VHf4S4Se6 (P3m1)

This crystal was modelled from VSn4S4Se6 (P3m1; itself made from SnSe2 by substitution) by replacing Sn by Hf.

The geometry is from rev-vdW-DF2 (VASP, 500 eV cutoff) under symmetry constraints.

Computing times, on virtual CPUs of a shared Intel Xeon server
Method | k-points | One run
rev-vdW-DF2 (VASP) | 10×10×1 | not given
MGGAC (VASP) | 10×10×1 | not given
PBEsol+DMFT (w2dynamics) | 10×10×1 | 9.4 min on 8 CPUs
One run is the wall time to compute the 15-atom cell from scratch, at fixed geometry with those k-points, plus any analysis of its bands, orbitals and charges, which differs between methods. DMFT's k-points and times are for primitive cells, which can have fewer atoms, and one run covers its bands and all the iterations of its loop.

A machine-learned potential finds that this structure, once disturbed, distorts and gains at least 7 meV per atom. The formation energy's elemental references include the S8 molecule.

data_VHf4S4Se6
_symmetry_space_group_name_H-M 'P3m1'
_symmetry_Int_Tables_number 156
_cell_length_a 3.621
_cell_length_b 3.621
_cell_length_c 29.859
_cell_angle_alpha 90
_cell_angle_beta 90
_cell_angle_gamma 120
loop_
_atom_site_label
_atom_site_fract_x
_atom_site_fract_y
_atom_site_fract_z
S1 0.6667 0.3333 0.1542
S2 0.3333 0.6667 0.059
S3 0.3333 0.6667 0.2399
S4 0.3333 0.6667 0.8565
V1 0 0 0.1969
Se1 0.6667 0.3333 0.3348
Se2 0.6667 0.3333 0.5439
Se3 0.3333 0.6667 0.4441
Se4 0.6667 0.3333 0.7535
Se5 0.3333 0.6667 0.6532
Se6 0.6667 0.3333 0.9559
Hf1 0 0 0.0113
Hf2 0 0 0.3893
Hf3 0 0 0.5986
Hf4 0 0 0.8089

V has 6 S at 2.45 Å.

Property | rev-vdW-DF2
Formation energy (eV/atom) | −1.291
Volume per atom (Å³) | 22.60

It has no band gap in rev-vdW-DF2. Dynamical mean-field theory (PBEsol+DMFT in w2dynamics; U = 4.9 eV and J = 0.64 eV on V d; a static U of 3 eV on S p and 3 eV on Se p) describes the paramagnet at 600 K. Such results depend on U and J, and some true Mott insulators stay metals. The paramagnet is a metal whose quasiparticles are damped, so its mass enhancement is rough. It has a mass enhancement of 2.1 and unscreened d moments of up to 1.2 μB.